Relaxed structures: Ta2PdS6

The amount of V in Ta2PdS6 was varied, by putting it in place of one Ta atom in cells of 27 and 18 atoms. In each cell the atoms and the lattice relaxed.

Ta2PdS6 (C2/m), relaxed in vdW-DF3-opt1 (Quantum ESPRESSO):
{"group": "C2/m", "cell": {"a": 11.784, "b": 3.249, "c": 9.918, "beta": 115.54}, "sites": [["Pd", "2a", 0, 0, 0], ["S", "4i", 0.0099, 0, 0.2417], ["S", "4i", 0.1592, 0.5, 0.5404], ["S", "4i", 0.2198, 0, 0.1267], ["Ta", "4i", 0.1833, 0.5, 0.2919]]}

Ta2PdS6 (C2/m), relaxed in optB88-vdW (CP2K):
{"group": "C2/m", "cell": {"a": 11.882, "b": 3.281, "c": 10.026, "beta": 115.47}, "sites": [["Pd", "2a", 0, 0, 0], ["S", "4i", 0.0119, 0, 0.2425], ["S", "4i", 0.1591, 0.5, 0.5411], ["S", "4i", 0.2197, 0, 0.1286], ["Ta", "4i", 0.1846, 0.5, 0.2938]]}

V substituting for Ta in Ta2PdS6 (C2/m), 16.7% V, relaxed in r2SCAN+D3(BJ) (our DFT code):
27
Lattice="-5.9115 -4.8647 -0.0211 5.9115 -4.8647 0.0211 -4.3013 0 8.9365" pbc="T T T"
Pd 0.019 -6.486 0.013
S -3.893 -4.861 1.107
S 2.018 -3.247 1.128
S 2.053 -6.486 1.172
S -6.815 -4.863 2.143
S -0.907 -6.486 2.161
S -0.904 -3.245 2.164
Ta -4.99 -6.486 2.609
Ta 0.912 -4.869 2.64
Ta -5 -3.239 2.618
S -3.848 -8.113 4.095
S -3.848 -4.859 4.095
S -3.915 -1.622 4.144
S -0.437 -1.622 4.844
S -0.415 -8.061 4.871
S -0.415 -4.912 4.871
V 0.694 -6.486 6.323
Ta -5.21 -4.841 6.301
Ta 0.702 -3.267 6.322
S -3.391 -6.486 6.788
S 2.472 -4.924 6.786
S -3.439 -3.184 6.765
S -6.316 -3.184 7.741
S -6.305 -6.486 7.806
S -0.404 -4.924 7.763
Pd 1.594 -4.879 8.942
Pd -4.318 -3.229 8.921

V substituting for Ta in Ta2PdS6 (C2/m), 16.7% V, relaxed in rVV10 (our DFT code):
27
Lattice="-5.9599 -4.9206 -0.0154 5.9599 -4.9206 0.0154 -4.3456 0 9.0799" pbc="T T T"
Pd 0.017 -6.561 0.013
S -3.905 -4.917 1.137
S 2.087 -6.561 1.195
S 2.054 -3.284 1.153
S -0.923 -6.561 2.198
S -6.88 -4.918 2.185
S -0.92 -3.283 2.2
Ta -5.03 -6.561 2.652
Ta 0.922 -4.925 2.677
Ta -5.038 -3.276 2.662
S -3.871 -8.207 4.166
S -3.871 -4.915 4.166
S -3.932 -1.64 4.212
S -0.438 -8.154 4.942
S -0.438 -4.967 4.942
S -0.458 -1.64 4.917
V 0.69 -6.561 6.423
Ta -5.265 -4.895 6.407
Ta 0.695 -3.306 6.422
S -3.421 -6.561 6.895
S 2.493 -4.979 6.888
S -3.467 -3.222 6.873
S -6.387 -6.561 7.925
S -0.436 -4.98 7.878
S -6.395 -3.221 7.862
Pd 1.598 -4.933 9.08
Pd -4.362 -3.268 9.065

V substituting for Ta in Ta2PdS6 (C2/m), 16.7% V, relaxed in vdW-DF3-opt1 (Quantum ESPRESSO):
27
Lattice="-5.8795 -4.8285 -0.0171 5.8795 -4.8285 0.0171 -4.2839 0 8.9035" pbc="T T T"
Pd 0.018 -6.438 0.015
S -3.841 -4.825 1.099
S 2.038 -3.223 1.116
S 2.073 -6.438 1.162
S -6.81 -4.826 2.143
S -0.935 -6.438 2.161
S -0.931 -3.221 2.16
Ta -4.973 -6.438 2.584
Ta 0.897 -4.833 2.611
Ta -4.982 -3.215 2.594
S -3.823 -8.053 4.089
S -3.823 -4.823 4.089
S -3.891 -1.61 4.141
S -0.424 -7.998 4.845
S -0.424 -4.878 4.845
S -0.444 -1.61 4.819
V 0.696 -6.438 6.312
Ta -5.177 -4.803 6.298
Ta 0.702 -3.244 6.315
S 2.484 -4.893 6.749
S -3.396 -3.155 6.732
S -3.347 -6.438 6.759
S -0.438 -4.892 7.734
S -6.317 -3.156 7.716
S -6.307 -6.438 7.785
Pd 1.58 -4.845 8.905
Pd -4.3 -3.203 8.888

V substituting for Ta in Ta2PdS6 (C2/m), 16.7% V, relaxed in HSE06+D3(BJ) (our DFT code):
27
Lattice="-5.6602 -4.8273 -0.0626 5.6602 -4.8273 0.0626 -4.0552 0 8.7887" pbc="T T T"
Pd 0.018 -6.436 0.015
S -3.653 -4.818 1.038
S 2.007 -3.227 1.1
S 2.041 -6.436 1.151
S -0.9 -6.436 2.147
S -6.552 -4.826 2.088
S -0.891 -3.219 2.15
Ta -4.731 -6.436 2.536
Ta -4.748 -3.213 2.549
Ta 0.912 -4.833 2.612
S -3.604 -8.051 4.012
S -3.604 -4.821 4.012
S -3.685 -1.609 4.072
S -0.407 -7.989 4.813
S -0.407 -4.884 4.813
S -0.431 -1.609 4.776
V 0.688 -6.436 6.245
Ta -4.964 -4.805 6.182
Ta 0.696 -3.24 6.245
S -3.209 -3.148 6.629
S -3.155 -6.436 6.658
S 2.451 -4.897 6.691
S -6.056 -3.149 7.608
S -6.047 -6.436 7.681
S -0.396 -4.897 7.67
Pd 1.587 -4.844 8.837
Pd -4.073 -3.202 8.774

V substituting for Ta in Ta2PdS6 (C2/m), 16.7% V, relaxed in optB88-vdW (CP2K):
27
Lattice="-5.9394 -4.8763 -0.0149 5.9394 -4.8763 0.0149 -4.3313 0 9.0109" pbc="T T T"
Pd 0.017 -6.502 0.012
S -3.895 -4.874 1.134
S 2.045 -3.253 1.149
S 2.077 -6.502 1.19
S -0.922 -6.502 2.188
S -6.859 -4.874 2.178
S -0.92 -3.253 2.193
Ta -5.021 -6.502 2.634
Ta -5.028 -3.247 2.642
Ta 0.911 -4.88 2.656
S -3.863 -8.133 4.131
S -3.863 -4.871 4.131
S -3.923 -1.625 4.175
S -0.433 -8.084 4.904
S -0.433 -4.92 4.904
S -0.452 -1.625 4.882
V 0.696 -6.502 6.372
Ta -5.24 -4.85 6.358
Ta 0.7 -3.277 6.373
S -3.407 -6.502 6.833
S 2.49 -4.93 6.83
S -3.449 -3.197 6.815
S -0.434 -4.931 7.816
S -6.373 -3.196 7.801
S -6.363 -6.502 7.859
Pd 1.592 -4.889 9.012
Pd -4.347 -3.238 8.997

V substituting for Ta in Ta2PdS6 (C2/m), 25% V, relaxed in r2SCAN+D3(BJ) (our DFT code):
18
Lattice="-5.9032 -1.6109 -0.0283 -0.0026 6.453 -0.0016 -1.6194 -1.6103 -8.9334" pbc="T T T"
Pd -1.63 1.624 -8.931
S -5.489 0.005 -7.829
S -5.497 3.229 -7.824
S -2.534 4.839 -6.799
S -2.529 1.613 -6.748
Ta -6.611 -1.611 -6.334
Ta -6.609 1.619 -6.333
S -5.448 0.004 -4.855
S -5.516 3.23 -4.812
S -2.032 -0.043 -4.076
S -2.029 3.273 -4.076
Ta -0.907 1.617 -2.632
V -0.909 4.847 -2.623
S -5.035 1.663 -2.176
S -5.035 4.792 -2.204
S -2.009 -0.045 -1.191
S -2 3.28 -1.179
Pd -0.009 6.442 -0.021

V substituting for Ta in Ta2PdS6 (C2/m), 25% V, relaxed in rVV10 (our DFT code):
18
Lattice="-5.958 -1.6315 -0.0227 -0.0006 6.528 -0.0007 -1.6253 -1.6309 -9.0715" pbc="T T T"
S -5.517 0.002 -7.941
S -5.516 3.264 -7.927
S -2.551 1.631 -6.856
S -2.555 4.896 -6.893
Ta -6.662 -1.632 -6.429
Ta -6.66 1.635 -6.427
S -5.483 0 -4.922
S -5.542 3.265 -4.88
S -2.058 -0.043 -4.142
S -2.058 3.308 -4.142
Ta -0.918 1.633 -2.67
V -0.915 4.899 -2.66
S -5.073 1.68 -2.213
S -5.07 4.848 -2.227
S -2.041 -0.047 -1.209
S -2.038 3.315 -1.205
Pd -0.011 3.27 -0.004
Pd -0.005 6.52 -0.015

V substituting for Ta in Ta2PdS6 (C2/m), 25% V, relaxed in vdW-DF3-opt1 (Quantum ESPRESSO):
18
Lattice="-5.872 -1.6017 -0.0273 -0.0005 6.4083 -0.0006 -1.6095 -1.6012 -8.8951" pbc="T T T"
S -5.432 0.002 -7.807
S -5.428 3.203 -7.789
S -2.549 4.807 -6.752
S -2.546 1.602 -6.722
Ta -6.585 -1.603 -6.325
Ta -6.582 1.604 -6.322
S -5.414 0 -4.828
S -5.478 3.205 -4.779
S -2.024 -0.046 -4.06
S -2.025 3.251 -4.061
Ta -0.892 1.602 -2.601
V -0.89 4.807 -2.595
S -4.979 1.657 -2.184
S -4.974 4.755 -2.193
S -2.021 -0.052 -1.176
S -2.022 3.257 -1.175
Pd -0.012 3.214 -0.005
Pd -0.003 6.398 -0.011

V substituting for Ta in Ta2PdS6 (C2/m), 25% V, relaxed in HSE06+D3(BJ) (our DFT code):
18
Lattice="-5.6544 -1.5949 -0.0679 -0.0062 6.4025 -0.0046 -1.6121 -1.5927 -8.821" pbc="T T T"
Pd -1.619 1.619 -8.8
S -5.232 0.007 -7.775
S -5.272 3.212 -7.795
S -2.522 4.799 -6.724
S -2.513 1.602 -6.627
Ta -6.355 -1.591 -6.291
Ta -6.352 1.611 -6.295
S -5.197 0.011 -4.829
S -5.287 3.211 -4.776
S -2.022 -0.051 -4.025
S -2.007 3.261 -4.027
Ta -0.902 1.609 -2.602
V -0.913 4.819 -2.595
S -4.807 4.746 -2.254
S -4.8 1.665 -2.182
S -2.012 -0.049 -1.192
S -1.975 3.269 -1.153
Pd -0.024 6.384 -0.041

V substituting for Ta in Ta2PdS6 (C2/m), 25% V, relaxed in optB88-vdW (CP2K):
18
Lattice="-5.9287 -1.618 -0.0275 0.0003 6.4708 -0.0004 -1.625 -1.6172 -9.003" pbc="T T T"
S -5.498 0.001 -7.882
S -5.494 3.234 -7.867
S -2.549 1.617 -6.795
S -2.551 4.853 -6.831
Ta -6.641 -1.619 -6.386
Ta -6.639 1.619 -6.384
S -5.463 -0.001 -4.895
S -5.521 3.235 -4.854
S -2.049 -0.039 -4.109
S -2.048 3.275 -4.11
Ta -0.907 1.619 -2.649
V -0.906 4.855 -2.642
S -5.04 -1.662 -2.221
S -5.042 1.661 -2.208
S -2.032 -0.043 -1.201
S -2.03 3.282 -1.199
Pd -0.011 3.243 -0.003
Pd -0.004 6.462 -0.013
